Relaxed structures: NbMoVCrC2

In NbMoVCrC2, every Nb atom was replaced by Ti, Ta or W. Each began in the structure of NbMoVCrC2, and the atoms and the lattice relaxed within its symmetry.

NbMoVCrC2 (P4mm), relaxed in optB88-vdW (VASP):
{"group": "P4mm", "cell": {"a": 3.122, "c": 7.179}, "sites": [["C", "1a", 0, 0, 0.1518], ["C", "1b", 0.5, 0.5, 0.8473], ["Cr", "1b", 0.5, 0.5, 0.5748], ["Mo", "1b", 0.5, 0.5, 0.1505], ["Nb", "1a", 0, 0, 0.8483], ["V", "1a", 0, 0, 0.4273]]}

NbMoVCrC2 (P4mm), relaxed in LAK (VASP):
{"group": "P4mm", "cell": {"a": 3.145, "c": 7.221}, "sites": [["C", "1a", 0, 0, 0.1504], ["C", "1b", 0.5, 0.5, 0.8489], ["Cr", "1b", 0.5, 0.5, 0.5778], ["Mo", "1b", 0.5, 0.5, 0.1502], ["Nb", "1a", 0, 0, 0.8479], ["V", "1a", 0, 0, 0.4247]]}

NbMoVCrC2 (P4mm), relaxed in HSEsol (our DFT code):
{"group": "P4mm", "cell": {"a": 3.069, "c": 7.051}, "sites": [["C", "1a", 0, 0, 0.1513], ["C", "1b", 0.5, 0.5, 0.8463], ["Cr", "1b", 0.5, 0.5, 0.576], ["Mo", "1b", 0.5, 0.5, 0.1509], ["Nb", "1a", 0, 0, 0.8488], ["V", "1a", 0, 0, 0.4267]]}

TiMoVCrC2 (P4mm), relaxed in PBEsol (our DFT code):
{"group": "P4mm", "cell": {"a": 3.044, "c": 7.068}, "sites": [["C", "1a", 0, 0, 0.1469], ["C", "1b", 0.5, 0.5, 0.8482], ["Cr", "1b", 0.5, 0.5, 0.5814], ["Mo", "1b", 0.5, 0.5, 0.1438], ["Ti", "1a", 0, 0, 0.8528], ["V", "1a", 0, 0, 0.4269]]}

TiMoVCrC2 (P4mm), relaxed in optB88-vdW (VASP):
{"group": "P4mm", "cell": {"a": 3.073, "c": 7.137}, "sites": [["C", "1a", 0, 0, 0.1472], ["C", "1b", 0.5, 0.5, 0.8481], ["Cr", "1b", 0.5, 0.5, 0.58], ["Mo", "1b", 0.5, 0.5, 0.1437], ["Ti", "1a", 0, 0, 0.8531], ["V", "1a", 0, 0, 0.4279]]}

TiMoVCrC2 (P4mm), relaxed in vdW-DF3-opt1 (Quantum ESPRESSO):
{"group": "P4mm", "cell": {"a": 3.053, "c": 7.08}, "sites": [["C", "1a", 0, 0, 0.147], ["C", "1b", 0.5, 0.5, 0.8477], ["Cr", "1b", 0.5, 0.5, 0.5805], ["Mo", "1b", 0.5, 0.5, 0.1444], ["Ti", "1a", 0, 0, 0.8527], ["V", "1a", 0, 0, 0.4276]]}

TiMoVCrC2 (P4mm), relaxed in LAK (VASP):
{"group": "P4mm", "cell": {"a": 3.096, "c": 7.181}, "sites": [["C", "1a", 0, 0, 0.146], ["C", "1b", 0.5, 0.5, 0.8495], ["Cr", "1b", 0.5, 0.5, 0.5834], ["Mo", "1b", 0.5, 0.5, 0.1437], ["Ti", "1a", 0, 0, 0.8524], ["V", "1a", 0, 0, 0.4251]]}

TiMoVCrC2 (P4mm), relaxed in HSE06 (our DFT code):
{"group": "P4mm", "cell": {"a": 3.053, "c": 7.031}, "sites": [["C", "1a", 0, 0, 0.1471], ["C", "1b", 0.5, 0.5, 0.8474], ["Cr", "1b", 0.5, 0.5, 0.5819], ["Mo", "1b", 0.5, 0.5, 0.144], ["Ti", "1a", 0, 0, 0.8539], ["V", "1a", 0, 0, 0.4257]]}

TiMoVCrC2 (P4mm), relaxed in HSEsol (our DFT code):
{"group": "P4mm", "cell": {"a": 3.034, "c": 6.985}, "sites": [["C", "1a", 0, 0, 0.1472], ["C", "1b", 0.5, 0.5, 0.8472], ["Cr", "1b", 0.5, 0.5, 0.5813], ["Mo", "1b", 0.5, 0.5, 0.1445], ["Ti", "1a", 0, 0, 0.8533], ["V", "1a", 0, 0, 0.4264]]}

TaMoVCrC2 (P4mm), relaxed in PBEsol (our DFT code):
{"group": "P4mm", "cell": {"a": 3.082, "c": 7.105}, "sites": [["C", "1a", 0, 0, 0.1495], ["C", "1b", 0.5, 0.5, 0.8487], ["Cr", "1b", 0.5, 0.5, 0.5767], ["Mo", "1b", 0.5, 0.5, 0.1519], ["Ta", "1a", 0, 0, 0.8475], ["V", "1a", 0, 0, 0.4258]]}

TaMoVCrC2 (P4mm), relaxed in optB88-vdW (VASP):
{"group": "P4mm", "cell": {"a": 3.111, "c": 7.179}, "sites": [["C", "1a", 0, 0, 0.1497], ["C", "1b", 0.5, 0.5, 0.8485], ["Cr", "1b", 0.5, 0.5, 0.5749], ["Mo", "1b", 0.5, 0.5, 0.1526], ["Ta", "1a", 0, 0, 0.848], ["V", "1a", 0, 0, 0.4265]]}

TaMoVCrC2 (P4mm), relaxed in vdW-DF3-opt1 (Quantum ESPRESSO):
{"group": "P4mm", "cell": {"a": 3.091, "c": 7.118}, "sites": [["C", "1a", 0, 0, 0.1497], ["C", "1b", 0.5, 0.5, 0.8483], ["Cr", "1b", 0.5, 0.5, 0.5757], ["Mo", "1b", 0.5, 0.5, 0.1527], ["Ta", "1a", 0, 0, 0.8472], ["V", "1a", 0, 0, 0.4264]]}

TaMoVCrC2 (P4mm), relaxed in LAK (VASP):
{"group": "P4mm", "cell": {"a": 3.128, "c": 7.219}, "sites": [["C", "1a", 0, 0, 0.1477], ["C", "1b", 0.5, 0.5, 0.8503], ["Cr", "1b", 0.5, 0.5, 0.5778], ["Mo", "1b", 0.5, 0.5, 0.1525], ["Ta", "1a", 0, 0, 0.848], ["V", "1a", 0, 0, 0.4238]]}

TaMoVCrC2 (P4mm), relaxed in HSE06 (our DFT code):
{"group": "P4mm", "cell": {"a": 3.085, "c": 7.102}, "sites": [["C", "1a", 0, 0, 0.1503], ["C", "1b", 0.5, 0.5, 0.8473], ["Cr", "1b", 0.5, 0.5, 0.576], ["Mo", "1b", 0.5, 0.5, 0.1521], ["Ta", "1a", 0, 0, 0.8488], ["V", "1a", 0, 0, 0.4255]]}

TaMoVCrC2 (P4mm), relaxed in HSEsol (our DFT code):
{"group": "P4mm", "cell": {"a": 3.067, "c": 7.055}, "sites": [["C", "1a", 0, 0, 0.1504], ["C", "1b", 0.5, 0.5, 0.8473], ["Cr", "1b", 0.5, 0.5, 0.5756], ["Mo", "1b", 0.5, 0.5, 0.1527], ["Ta", "1a", 0, 0, 0.8478], ["V", "1a", 0, 0, 0.4261]]}

WMoVCrC2 (P4mm), relaxed in PBEsol (our DFT code):
{"group": "P4mm", "cell": {"a": 3.007, "c": 7.211}, "sites": [["C", "1a", 0, 0, 0.1358], ["C", "1b", 0.5, 0.5, 0.8605], ["Cr", "1b", 0.5, 0.5, 0.587], ["Mo", "1b", 0.5, 0.5, 0.1689], ["V", "1a", 0, 0, 0.4174], ["W", "1a", 0, 0, 0.8304]]}

WMoVCrC2 (P4mm), relaxed in optB88-vdW (VASP):
{"group": "P4mm", "cell": {"a": 3.033, "c": 7.298}, "sites": [["C", "1a", 0, 0, 0.1361], ["C", "1b", 0.5, 0.5, 0.8607], ["Cr", "1b", 0.5, 0.5, 0.586], ["Mo", "1b", 0.5, 0.5, 0.17], ["V", "1a", 0, 0, 0.418], ["W", "1a", 0, 0, 0.8291]]}

WMoVCrC2 (P4mm), relaxed in vdW-DF3-opt1 (Quantum ESPRESSO):
{"group": "P4mm", "cell": {"a": 3.016, "c": 7.233}, "sites": [["C", "1a", 0, 0, 0.136], ["C", "1b", 0.5, 0.5, 0.8604], ["Cr", "1b", 0.5, 0.5, 0.5863], ["Mo", "1b", 0.5, 0.5, 0.17], ["V", "1a", 0, 0, 0.4178], ["W", "1a", 0, 0, 0.8295]]}

WMoVCrC2 (P4mm), relaxed in LAK (VASP):
{"group": "P4mm", "cell": {"a": 3.036, "c": 7.364}, "sites": [["C", "1a", 0, 0, 0.1334], ["C", "1b", 0.5, 0.5, 0.8618], ["Cr", "1b", 0.5, 0.5, 0.5887], ["Mo", "1b", 0.5, 0.5, 0.1722], ["V", "1a", 0, 0, 0.4165], ["W", "1a", 0, 0, 0.8274]]}

WMoVCrC2 (P4mm), relaxed in HSE06 (our DFT code):
{"group": "P4mm", "cell": {"a": 2.998, "c": 7.23}, "sites": [["C", "1a", 0, 0, 0.1357], ["C", "1b", 0.5, 0.5, 0.8615], ["Cr", "1b", 0.5, 0.5, 0.5868], ["Mo", "1b", 0.5, 0.5, 0.1711], ["V", "1a", 0, 0, 0.4173], ["W", "1a", 0, 0, 0.8276]]}

WMoVCrC2 (P4mm), relaxed in HSEsol (our DFT code):
{"group": "P4mm", "cell": {"a": 2.983, "c": 7.179}, "sites": [["C", "1a", 0, 0, 0.1358], ["C", "1b", 0.5, 0.5, 0.8613], ["Cr", "1b", 0.5, 0.5, 0.5865], ["Mo", "1b", 0.5, 0.5, 0.1712], ["V", "1a", 0, 0, 0.4177], ["W", "1a", 0, 0, 0.8275]]}

WMoVCrC2 (P4mm), held on the lattice of NbMoVCrC2, relaxed in r2SCAN (our DFT code):
{"group": "P4mm", "cell": {"a": 3.109, "c": 7.134}, "sites": [["C", "1a", 0, 0, 0.1379], ["C", "1b", 0.5, 0.5, 0.8579], ["Cr", "1b", 0.5, 0.5, 0.5855], ["Mo", "1b", 0.5, 0.5, 0.1678], ["V", "1a", 0, 0, 0.4188], ["W", "1a", 0, 0, 0.8322]]}

WMoVCrC2 (P4mm), held on the lattice of NbMoVCrC2, relaxed in PBEsol (our DFT code):
{"group": "P4mm", "cell": {"a": 3.086, "c": 7.103}, "sites": [["C", "1a", 0, 0, 0.1387], ["C", "1b", 0.5, 0.5, 0.8578], ["Cr", "1b", 0.5, 0.5, 0.5848], ["Mo", "1b", 0.5, 0.5, 0.1657], ["V", "1a", 0, 0, 0.4195], ["W", "1a", 0, 0, 0.8335]]}

WMoVCrC2 (P4mm), held on the lattice of NbMoVCrC2, relaxed in optB88-vdW (VASP):
{"group": "P4mm", "cell": {"a": 3.122, "c": 7.178}, "sites": [["C", "1a", 0, 0, 0.1392], ["C", "1b", 0.5, 0.5, 0.8575], ["Cr", "1b", 0.5, 0.5, 0.5835], ["Mo", "1b", 0.5, 0.5, 0.1662], ["V", "1a", 0, 0, 0.4204], ["W", "1a", 0, 0, 0.8331]]}

WMoVCrC2 (P4mm), held on the lattice of NbMoVCrC2, relaxed in vdW-DF3-opt1 (Quantum ESPRESSO):
{"group": "P4mm", "cell": {"a": 3.096, "c": 7.117}, "sites": [["C", "1a", 0, 0, 0.139], ["C", "1b", 0.5, 0.5, 0.8576], ["Cr", "1b", 0.5, 0.5, 0.584], ["Mo", "1b", 0.5, 0.5, 0.1667], ["V", "1a", 0, 0, 0.4201], ["W", "1a", 0, 0, 0.8327]]}

WMoVCrC2 (P4mm), held on the lattice of NbMoVCrC2, relaxed in LAK (VASP):
{"group": "P4mm", "cell": {"a": 3.145, "c": 7.221}, "sites": [["C", "1a", 0, 0, 0.1365], ["C", "1b", 0.5, 0.5, 0.8585], ["Cr", "1b", 0.5, 0.5, 0.5869], ["Mo", "1b", 0.5, 0.5, 0.1673], ["V", "1a", 0, 0, 0.4181], ["W", "1a", 0, 0, 0.8328]]}

WMoVCrC2 (P4mm), held on the lattice of NbMoVCrC2, relaxed in HSE06 (our DFT code):
{"group": "P4mm", "cell": {"a": 3.087, "c": 7.097}, "sites": [["C", "1a", 0, 0, 0.1394], ["C", "1b", 0.5, 0.5, 0.8572], ["Cr", "1b", 0.5, 0.5, 0.5845], ["Mo", "1b", 0.5, 0.5, 0.1668], ["V", "1a", 0, 0, 0.4194], ["W", "1a", 0, 0, 0.8327]]}

WMoVCrC2 (P4mm), held on the lattice of NbMoVCrC2, relaxed in HSEsol (our DFT code):
{"group": "P4mm", "cell": {"a": 3.07, "c": 7.05}, "sites": [["C", "1a", 0, 0, 0.1395], ["C", "1b", 0.5, 0.5, 0.8572], ["Cr", "1b", 0.5, 0.5, 0.5841], ["Mo", "1b", 0.5, 0.5, 0.167], ["V", "1a", 0, 0, 0.4199], ["W", "1a", 0, 0, 0.8323]]}
